MoPdTe4 (Cm)

This crystal was built from VPdTe4 (Cm) by replacing V by Mo.

r2SCAN+rVV10: meta-GGA DFT (VASP), gave the structure
HSE06: hybrid DFT (VASP), at the r2SCAN+rVV10 geometry

Computing times, on virtual CPUs of a shared Intel Xeon server
Method | k-points | One run
r2SCAN+rVV10 (VASP) | 10×7×10 | 2.5 min on 12 CPUs
HSE06 (VASP) | 8×6×8 | 29 min on 16 CPUs
One run is the wall time to compute the 6-atom cell from scratch, at fixed geometry with those k-points, plus any analysis of its bands, orbitals and charges, which differs between methods. HSE06 (VASP) takes its exact exchange from every second k-point along each axis.

A machine-learned potential finds that this structure, once disturbed, distorts and gains at least 33 meV per atom. HSE06 tends to make a metal's bands too wide and its moments too large, so a GGA is often nearer to measurement. The density of states is a broadened average over interpolated bands, and can be 20% or more from the value at the Fermi level itself.

The crystal is monoclinic (Cm). Its primitive cell in JSON:
{"lattice_angstrom": [[0.0, 3.7345, 0.0], [-2.655, 0.0, 5.9376], [6.9189, -1.8672, -0.1686]], "species": ["Mo", "Pd", "Te", "Te", "Te", "Te"], "fractional": [[0.5088, 0.405, 0.0175], [0.0015, 0.0054, 0.003], [0.9, 0.5365, 0.8], [0.6168, 0.8887, 0.2335], [0.3483, 0.9993, 0.6967], [0.1551, 0.4292, 0.3103]]}

Method | Formation energy (eV/atom) | Volume per atom (Å³) | Density of states at E_F (states/eV per atom)
r2SCAN+rVV10 | −0.173 | 25.29 | 0.48
HSE06 | n/a | n/a | 0.33

It has no band gap in r2SCAN+rVV10, and the states at the Fermi level are mainly Mo d and Te p. It has none in HSE06 either.